Relaxed structures: ZnSnPSb

The amount of Si in ZnSnPSb was varied, by putting it in place of one P atom in cells of 40 and 16 atoms. In each cell the atoms and the lattice relaxed.

ZnSnPSb (Cc), relaxed in r2SCAN+rVV10 (our DFT code):
{"group": "Cc", "cell": {"a": 8.429, "b": 8.432, "c": 7.267, "beta": 125.33}, "sites": [["P", "4a", 0.3429, 0.1347, 0.2506], ["Sb", "4a", 0.3678, 0.3905, 0.7492], ["Sn", "4a", 0.4616, 0.1116, 0.9997], ["Zn", "4a", 0.4994, 0.3504, 0.5005]]}

ZnSnPSb (Cc), relaxed in AM05 (SIESTA):
{"group": "Cc", "cell": {"a": 8.454, "b": 8.455, "c": 7.297, "beta": 125.37}, "sites": [["P", "4a", 0.342, 0.1356, 0.2508], ["Sb", "4a", 0.3686, 0.392, 0.749], ["Sn", "4a", 0.4613, 0.1122, 0.9995], ["Zn", "4a", 0.4999, 0.3493, 0.5008]]}

Si substituting for P in ZnSnPSb (Cc), 10% Si, relaxed in r2SCAN (our DFT code):
40
Lattice="-8.4294 4.2164 5.9524 -4.2166 -8.4883 5.9671 4.2789 8.4745 5.9468" pbc="T T T"
Zn -2.122 -1.29 2.966
P -1.827 -3.099 4.47
Sb -2.026 0.924 4.452
Sb 2.204 5.164 4.465
Zn -4.233 1.238 5.894
Zn 0.029 5.5 5.934
Zn -4.175 -7.253 5.991
Sn -3.885 -3.313 5.977
Sn 0.333 0.965 5.977
Sn -3.844 5.132 5.961
P -8.137 -1.156 7.43
Sb -4.118 -0.925 7.426
Si -3.833 3.008 7.431
P 0.302 7.326 7.433
P -3.929 -5.402 7.455
Sb -8.362 3.282 7.494
Sb 0.103 3.332 7.477
Sn -5.991 -5.185 8.945
Zn -6.277 -1.248 8.92
Sn -10.202 -0.971 8.929
Sn -1.755 -0.953 8.946
Sn -5.934 3.28 8.921
Zn -6.28 7.175 8.93
Sn -1.784 7.496 8.903
Zn -2.037 2.912 8.976
Sb -10.452 -3.318 10.436
P -6.03 -3.082 10.396
Sb -6.249 0.931 10.432
Sb -1.986 5.144 10.427
P -6.04 5.354 10.434
P -1.801 9.587 10.379
P -1.762 1.102 10.467
Sn -3.86 0.925 11.914
Zn -8.402 1.251 11.922
Zn -4.171 5.483 11.899
Sn -3.843 9.415 11.909
Sb -8.37 -0.964 13.373
P -8.126 3.086 13.4
Sb -4.099 3.289 13.405
Zn -6.266 2.961 14.888

Si substituting for P in ZnSnPSb (Cc), 10% Si, relaxed in PBEsol (our DFT code):
40
Lattice="-8.3741 4.1916 5.9123 -4.1862 -8.4402 5.9319 4.2584 8.4252 5.9173" pbc="T T T"
Zn -2.115 -1.294 2.948
P -1.802 -3.077 4.444
Sb -2.018 0.901 4.426
Sb 2.183 5.115 4.445
Zn -4.212 1.236 5.843
Sn -3.856 -3.289 5.944
Sn 0.337 0.969 5.948
Sn -3.814 5.102 5.927
Zn 0.027 5.48 5.899
Zn -4.143 -7.206 5.961
P -3.887 -5.377 7.413
P -8.068 -1.154 7.381
Sb -4.093 -0.899 7.381
Si -3.78 2.975 7.383
Sb 0.098 3.335 7.44
P 0.315 7.278 7.391
Sb -8.311 3.28 7.458
Sn -1.772 7.444 8.849
Sn -5.948 -5.16 8.893
Zn -6.232 -1.249 8.862
Sn -10.13 -0.971 8.871
Sn -1.735 -0.956 8.899
Zn -2.01 2.878 8.937
Sn -5.878 3.257 8.866
Zn -6.238 7.122 8.874
P -5.976 -3.057 10.332
P -1.78 9.535 10.312
Sb -10.387 -3.317 10.373
Sb -6.212 0.911 10.369
P -1.727 1.093 10.416
Sb -1.976 5.096 10.37
P -5.984 5.328 10.37
Sn -3.828 0.924 11.848
Zn -8.347 1.258 11.847
Zn -4.14 5.463 11.829
Sn -3.812 9.368 11.843
Sb -8.322 -0.944 13.286
P -8.055 3.065 13.318
Sb -4.073 3.288 13.329
Zn -6.221 2.934 14.798

Si substituting for P in ZnSnPSb (Cc), 10% Si, relaxed in r2SCAN+rVV10 (our DFT code):
40
Lattice="-8.391 4.196 5.9268 -4.199 -8.4515 5.9421 4.2611 8.4371 5.9211" pbc="T T T"
Zn -2.114 -1.286 2.954
Sb -2.02 0.915 4.432
Sb 2.191 5.137 4.446
P -1.817 -3.084 4.451
Zn -4.215 1.231 5.865
Sn -3.825 5.108 5.936
Zn 0.028 5.477 5.908
Zn -4.156 -7.221 5.968
Sn -3.867 -3.299 5.952
Sn 0.331 0.963 5.953
P -3.91 -5.381 7.424
P -8.096 -1.154 7.397
Sb -4.102 -0.917 7.394
Si -3.809 2.99 7.398
Sb 0.1 3.323 7.446
P 0.304 7.292 7.401
Sb -8.327 3.269 7.464
Sn -5.965 -5.163 8.907
Zn -6.248 -1.244 8.881
Sn -10.154 -0.969 8.891
Sn -1.746 -0.951 8.909
Zn -2.024 2.896 8.941
Sn -5.903 3.264 8.882
Zn -6.252 7.139 8.892
Sn -1.777 7.46 8.864
P -1.791 9.545 10.332
Sb -10.408 -3.31 10.393
P -6.001 -3.066 10.351
Sb -6.224 0.922 10.388
P -1.749 1.097 10.424
Sb -1.979 5.116 10.383
P -6.01 5.331 10.389
Zn -4.152 5.458 11.848
Sn -3.843 0.921 11.863
Zn -8.365 1.247 11.871
Sn -3.824 9.373 11.857
Sb -8.338 -0.957 13.315
P -8.086 3.07 13.343
Sb -4.083 3.278 13.348
Zn -6.238 2.945 14.825

Si substituting for P in ZnSnPSb (Cc), 10% Si, relaxed in HSE06 (VASP):
40
Lattice="-8.4211 4.2177 5.9432 -4.2123 -8.4966 5.9619 4.2957 8.486 5.9613" pbc="T T T"
Zn -2.12 -1.287 2.965
P -1.834 -3.118 4.469
Sb -2.002 0.939 4.451
Sb 2.23 5.181 4.472
Zn -4.23 1.231 5.888
Zn 0.041 5.504 5.94
Zn -4.167 -7.264 5.987
Sn -3.879 -3.317 5.973
Sn 0.34 0.968 5.984
Sn -3.834 5.136 5.957
P -8.143 -1.141 7.42
Sb -4.091 -0.939 7.423
Si -3.825 3.022 7.427
P 0.305 7.352 7.441
P -3.933 -5.39 7.452
Sb -8.335 3.273 7.49
Sb 0.134 3.327 7.484
Sn -5.983 -5.187 8.939
Zn -6.264 -1.243 8.913
Sn -10.193 -0.973 8.919
Sn -5.919 3.281 8.922
Zn -6.263 7.182 8.927
Sn -1.77 7.505 8.91
Sn -1.743 -0.952 8.951
Zn -2.018 2.919 8.985
Sb -10.423 -3.312 10.425
P -6.029 -3.099 10.389
Sb -6.219 0.942 10.431
Sb -1.949 5.162 10.433
P -6.035 5.341 10.433
P -1.798 9.582 10.384
P -1.757 1.085 10.474
Sn -3.844 0.927 11.918
Zn -8.385 1.249 11.919
Zn -4.149 5.485 11.903
Sn -3.825 9.427 11.915
Sb -8.335 -0.978 13.366
P -8.119 3.107 13.397
Sb -4.06 3.282 13.409
Zn -6.241 2.971 14.889

Si substituting for P in ZnSnPSb (Cc), 10% Si, relaxed in AM05 (SIESTA):
40
Lattice="-8.414 4.2109 5.9441 -4.2058 -8.4735 5.9604 4.2724 8.4595 5.9431" pbc="T T T"
Zn -2.124 -1.299 2.962
Sb -2.027 0.904 4.449
P -1.809 -3.086 4.463
Sb 2.188 5.137 4.467
Zn -4.231 1.251 5.874
Zn 0.021 5.504 5.93
Zn -4.164 -7.23 5.987
Sn -3.874 -3.299 5.972
Sn 0.337 0.973 5.976
Sn -3.839 5.123 5.959
P -3.907 -5.4 7.448
P -8.105 -1.161 7.418
Sb -4.115 -0.9 7.417
Si -3.801 2.99 7.421
P 0.314 7.306 7.426
Sb -8.349 3.296 7.493
Sb 0.093 3.348 7.475
Sn -5.978 -5.18 8.938
Zn -6.266 -1.257 8.907
Sn -10.178 -0.975 8.916
Sn -1.748 -0.959 8.941
Sn -5.909 3.269 8.907
Zn -6.275 7.154 8.918
Sn -1.783 7.474 8.893
Zn -2.032 2.89 8.977
Sb -10.438 -3.329 10.424
P -6.007 -3.066 10.386
Sb -6.242 0.915 10.418
Sb -1.99 5.118 10.421
P -6.014 5.355 10.417
P -1.791 9.579 10.363
P -1.739 1.105 10.463
Sn -3.85 0.93 11.904
Zn -8.39 1.267 11.903
Zn -4.168 5.488 11.884
Sn -3.835 9.408 11.9
Sb -8.363 -0.945 13.352
P -8.096 3.074 13.383
Sb -4.098 3.303 13.392
Zn -6.256 2.945 14.869

Si substituting for P in ZnSnPSb (Cc), 25% Si, relaxed in r2SCAN (our DFT code):
16
Lattice="0.0269 -4.2448 6.034 0.0285 4.2219 6.0173 -8.4171 -0.0018 0.0045" pbc="T T T"
Sb -8.348 -0.906 1.546
Sn -5.941 -0.949 3.024
Zn -2.054 -1.313 3.059
P -1.797 -3.102 4.545
Sb -2.023 0.917 4.492
P -6.068 1.139 4.496
Sn -8.092 0.965 6.048
Zn -4.21 1.226 5.953
Sn -3.855 -3.344 6.052
Zn -8.38 -2.981 6.066
P -8.122 -1.129 7.531
Sb -4.131 -0.934 7.502
Si -3.825 2.998 7.511
Zn -6.269 -1.248 9.046
Sn -1.766 -0.943 9.032
Sb -6.209 0.936 10.565

Si substituting for P in ZnSnPSb (Cc), 25% Si, relaxed in PBEsol (our DFT code):
16
Lattice="0.0296 -4.2212 6.0049 0.0364 4.1949 5.9859 -8.3655 -0.0069 -0.0032" pbc="T T T"
Sb -8.303 -0.886 1.54
Sn -5.895 -0.959 3.001
Zn -2.034 -1.322 3.052
P -1.774 -3.086 4.532
Sb -2.016 0.896 4.463
P -6.025 1.134 4.454
Zn -4.193 1.221 5.902
Sn -3.828 -3.331 6.032
Zn -8.327 -2.959 6.034
Sn -8.04 0.965 6.01
P -8.055 -1.128 7.483
Sb -4.108 -0.912 7.456
Si -3.772 2.956 7.468
Zn -6.227 -1.25 8.99
Sn -1.748 -0.941 8.984
Sb -6.167 0.907 10.511

Si substituting for P in ZnSnPSb (Cc), 25% Si, relaxed in r2SCAN+rVV10 (our DFT code):
16
Lattice="0.027 -4.2258 6.0111 0.0299 4.2023 5.994 -8.3768 -0.0031 0.0032" pbc="T T T"
Sb -8.31 -0.898 1.542
Zn -2.042 -1.31 3.049
Sn -5.909 -0.949 3.011
P -1.785 -3.088 4.53
Sb -2.016 0.908 4.472
P -6.038 1.136 4.474
Zn -4.191 1.219 5.924
Sn -3.837 -3.331 6.032
Zn -8.34 -2.966 6.044
Sn -8.053 0.963 6.023
P -8.08 -1.125 7.501
Sb -4.114 -0.925 7.472
Si -3.799 2.977 7.481
Zn -6.239 -1.243 9.009
Sn -1.757 -0.939 8.997
Sb -6.181 0.925 10.525

Si substituting for P in ZnSnPSb (Cc), 25% Si, relaxed in HSE06 (VASP):
16
Lattice="0.0412 -4.2567 6.0168 0.046 4.2078 5.9819 -8.4811 -0.005 -0.0175" pbc="T T T"
Sb -8.392 -0.921 1.537
Zn -2.058 -1.332 3.038
Sn -5.988 -0.967 2.98
P -1.81 -3.134 4.538
Sb -2.011 0.926 4.469
P -6.121 1.11 4.457
Zn -4.237 1.207 5.899
Sn -3.876 -3.36 6.012
Zn -8.425 -3.006 6.024
Sn -8.143 0.951 5.994
P -8.177 -1.125 7.48
Sb -4.124 -0.958 7.468
Si -3.835 3.003 7.479
Zn -6.295 -1.263 8.991
Sn -1.757 -0.96 8.982
Sb -6.21 0.925 10.506

Si substituting for P in ZnSnPSb (Cc), 25% Si, relaxed in AM05 (SIESTA):
16
Lattice="0.0266 -4.2364 6.0335 0.0319 4.213 6.0165 -8.3971 -0.0054 0.0022" pbc="T T T"
Sb -8.335 -0.887 1.551
Sn -5.916 -0.963 3.017
Zn -2.051 -1.323 3.065
Sb -2.025 0.903 4.49
P -6.045 1.141 4.482
P -1.786 -3.092 4.552
Zn -4.209 1.232 5.94
Sn -8.07 0.972 6.047
Sn -3.849 -3.341 6.062
Zn -8.366 -2.964 6.064
P -8.087 -1.135 7.526
Sb -4.13 -0.917 7.498
Si -3.792 2.971 7.506
Zn -6.256 -1.256 9.042
Sn -1.759 -0.943 9.029
Sb -6.2 0.914 10.565
